Crystal record: C4H3IN2 (Pnma)

C4H3IN2 was derived from C4H3BrN2 (P21/c) by replacing Br by I.

Structure relaxed by rVV10 in our DFT code. Also run on that structure: the hybrid HSE06+D3(BJ) (VASP).

Computing times, on virtual CPUs of a shared AMD EPYC server
Method | k-points | One run
rVV10 (our DFT code) | 4×2×4 | 72 s on 1 CPU
r2SCAN+D3(BJ) (VASP) | 4×2×4 | not given
TASK (VASP) | 4×2×4 | not given
ωB97X (VASP) | 2×1×2 | not given
HSE06+D3(BJ) (VASP) | 2×1×2 | not given
One run is the wall time to compute the 40-atom cell from scratch, at fixed geometry with those k-points, plus any analysis of its bands, orbitals and charges, which differs between methods.

An atom moved by 1.0 Å as the cell relaxed, so its bonds may not be those that it was built with. The cell's proportions changed by 53% as it relaxed. Spin-orbit coupling is left out of the properties listed below, though the crystal holds I. The formation energy's elemental references include diamond-cubic C and the I2 molecule.

Property | rVV10 | HSE06+D3(BJ)
Band gap (eV) | 2.57 | 3.87
Formation energy (eV/atom) | 0.003 | n/a
Volume per atom (Å³) | 13.01 | n/a
Bulk modulus (GPa) | 15 | n/a

In rVV10 the gap is indirect; the valence edge is mainly I p and N p; the conduction edge is mainly C p and N p. ωB97X typically makes a semiconductor's gap 4.2 eV too wide. The hybrid ωB97X in the program VASP disagrees on the band gap, giving 8.63 eV.

At 0 K, rVV10 finds no imaginary vibration at the zone centre.

data_C4H3IN2
_symmetry_space_group_name_H-M 'Pnma'
_symmetry_Int_Tables_number 62
_cell_length_a 13.383
_cell_length_b 6.367
_cell_length_c 6.106
_cell_angle_alpha 90
_cell_angle_beta 90
_cell_angle_gamma 90
loop_
_atom_site_label
_atom_site_fract_x
_atom_site_fract_y
_atom_site_fract_z
H1 0.0839 0.25 0.2801
H2 0.3936 0.25 0.2684
H3 0.2475 0.25 0.6667
C1 0.1508 0.25 0.9542
C2 0.1524 0.25 0.1829
C3 0.3233 0.25 0.1774
C4 0.2427 0.25 0.8459
N1 0.2389 0.25 0.2956
N2 0.1707 0.75 0.4582
I1 0.0138 0.25 0.774